Crystal record: Na3Mn2TaO6 (Fddd)

The starting structure is that of Na3Ca2TaO6 (Fddd), with Ca replaced by Mn.

VASP relaxed the atoms and the lattice in PBE+U, with PBE PAW potentials (O, Na_pv, Mn_pv, Ta_pv), a 520 eV cutoff, Gaussian smearing of 0.05 eV, U = 3.9 eV on Mn d and 4×4×4 k-points along the computed cell's own vectors. r2SCAN was run once at that geometry, with no U, from the same starting spins. The spins are collinear and spin–orbit coupling is left out, so no moment has an orbital part. An atom's moment is the part within a sphere round it, so the atoms' moments needn't add up to the cell's. In a test, such moments on V to Ni lay typically 0.2 to 0.4 μB from measured ordered moments. In a test, a search of spin orders like the one below ended with antiparallel spins for three in four known antiferromagnets, and with parallel ones for seven in eight ferromagnets.

Computing times, on virtual CPUs of a shared Intel Xeon server
Method | k-points | Work | Runs | Total CPU time
PBE+U (VASP) | 4×4×4 | 1 cell of 24 atoms, relaxed | 6 | 97 min
r2SCAN (VASP) | 4×4×4 | 1 cell of 24 atoms, fixed geometry | 1 | 42 min
A total includes any relaxation, mostly from another method's geometry, and further runs for band edges, spin states, other properties or references, whose cells and meshes can differ.

The PBE+U formation energy is against the pure elements, each relaxed by the same method but with no U on Mn. It includes the fitted corrections of Wang et al. (2021) that the Materials Project uses: −0.687 eV for each O and −1.668 eV for each Mn. In a test on known compounds, such values lay typically 0.05 eV per atom from measured enthalpies, and over 0.18 in one case of ten. It doesn't show whether the crystal is stable against other compounds.

The crystal is orthorhombic (Fddd). Its 24-atom cell in extended XYZ format, in Å:
24
Lattice="3.2727 4.593 0 -3.2727 4.593 0 3.2727 0 9.5414" pbc="T T T"
O 0 2.567 0
O 0 6.619 0
O 1.636 8.915 4.771
O 1.636 4.864 4.771
O 4.689 4.496 8.088
O 1.417 4.69 1.454
O -1.417 4.496 1.454
O 1.856 4.69 8.088
O 3.053 6.792 6.225
O 0.22 6.792 3.317
O -0.22 2.394 3.317
O 3.492 2.394 6.225
Na 0 0 0
Na 1.636 2.296 1.697
Na 0 4.593 6.468
Na 3.273 4.593 3.073
Na 1.636 2.296 4.771
Na 1.636 2.296 7.844
Mn 1.636 6.889 1.543
Mn 1.636 6.889 7.998
Mn 0 4.593 3.228
Mn 3.273 4.593 6.314
Ta 1.636 6.889 4.771
Ta 0 4.593 0

Spin moments in μB, in the same order of atoms:
PBE+U: 0.00 0.00 0.00 0.00 0.00 0.00 0.00 0.00 0.00 0.00 0.00 0.00 0.00 0.00 0.00 0.00 0.00 0.00 4.59 −4.59 −4.59 4.59 0.00 0.00
r2SCAN: 0.00 0.00 0.00 0.00 0.00 0.00 0.00 0.00 0.00 0.00 0.00 0.00 0.00 0.00 0.00 0.00 0.00 0.00 4.51 −4.51 −4.51 4.51 0.00 0.00

Net spin moment of the 24-atom cell: PBE+U gives 0.00 μB, r2SCAN gives 0.00 μB
Formation energy: PBE+U gives −2.414 eV/atom
Volume: PBE+U gives 11.95 Å³ per atom

In PBE+U the state given has antiparallel spins that cancel, and a gap at the computed k-points. Its spins started with sizes of 5 μB on Mn. The crystal was first relaxed from a start with parallel spins, and two other patterns of signs were then tried at that geometry. The lower lay 17 meV per atom of Mn below the first state, so it was relaxed in its turn and is the one given. The first had parallel spins, with a net moment of 20.00 μB for this cell. An order that wasn't tried may lie lower. The relaxation kept the symmetry of the atoms and their starting spins. Any distortions of under 0.02 Å were then averaged out.